Crystal record: MnNi2 (Cm)

MnNi2 was modelled from MnPd2 (C2/m) by replacing Pd by Ni.

Method
VASP relaxed the cell in r2SCAN, with PBE PAW potentials (Mn_pv, Ni), a 500 eV cutoff, Gaussian smearing of 0.1 eV. A copy was also relaxed with PBEsol (VASP), the machine-learned potential SevenNet-0 and optPBE-vdW (VASP).

Computing times, on virtual CPUs of a shared Intel Xeon server
Method | k-points | One run
r2SCAN (VASP) | 10×10×7 | not given
PBEsol (VASP) | 10×10×7 | not given
optPBE-vdW (VASP) | 10×10×7 | not given
SevenNet-0 | n/a | under 1 s on 1 CPU
PBEsol+DMFT (w2dynamics) | 10×10×8 | 18 min on 16 CPUs
One run is the wall time to compute the 6-atom cell from scratch, at fixed geometry with those k-points, plus any analysis of its bands, orbitals and charges, which differs between methods. DMFT's k-points and times are for primitive cells, which can have fewer atoms, and one run covers its bands and all the iterations of its loop.

To within 0.02 Å, the relaxed crystal has the higher symmetry C2/m. In a test of crystals so near a higher symmetry, about one in twenty had stopped over 1 meV per atom short of its minimum. r2SCAN tends to overstate a metal's moments. The formation energy's elemental references include antiferromagnetic fcc Mn. optPBE-vdW is a nonlocal van der Waals functional whose exchange was fitted to molecular dimers. The density of states is a broadened average over interpolated bands, and can be 20% or more from the value at the Fermi level itself. Bulk MnNi2 was computed with one antiparallel order, which can lower its symmetry. At its relaxed geometry under PBEsol, the parallel order ends about 240 meV per magnetic atom higher, and no other order was tried. That test may not hold for r2SCAN, which finds much larger moments.

Structure
The crystal is monoclinic (Cm). Its primitive cell in extended XYZ format, in Å:
6
Lattice="3.9654 -1.7968 -0.1186 3.9654 1.7968 -0.1186 -1.3668 0 4.8484" pbc="T T T"
Mn 2.45 0 0.762
Mn 4.114 0 3.851
Ni 7.93 0 -0.237
Ni 7.247 0 2.184
Ni 1.721 0 3.13
Ni 4.843 0 1.482

Properties
Property | r2SCAN | PBEsol | SevenNet-0 | optPBE-vdW
Formation energy (eV/atom) | −0.150 | −0.075 | −0.068 | −0.094
Spin moment per atom (μB) | 0.07 | 0.00 | n/a | 0.00
Volume per atom (Å³) | 11.42 | 10.80 | 11.56 | 11.47
Bulk modulus (GPa) | n/a | n/a | 151 | n/a
Density of states at E_F (states/eV per atom) | 0.85 | 1.05 | n/a | 1.06

It has no band gap in r2SCAN, and the states at the Fermi level are mainly Ni d. Dynamical mean-field theory (PBEsol+DMFT in w2dynamics; U = 6 eV and J = 0.76 eV on Mn d; U = 8.5 eV and J = 0.93 eV on Ni d) describes the paramagnet at 600 K. Such results depend on U and J. The paramagnet is a bad metal, in which d electrons of Mn scatter too strongly to form quasiparticles, so it has no mass enhancement. It has unscreened d moments of up to 3.4 μB.

Stability
At 0 K, SevenNet-0 finds no imaginary vibration in a supercell of 48 atoms.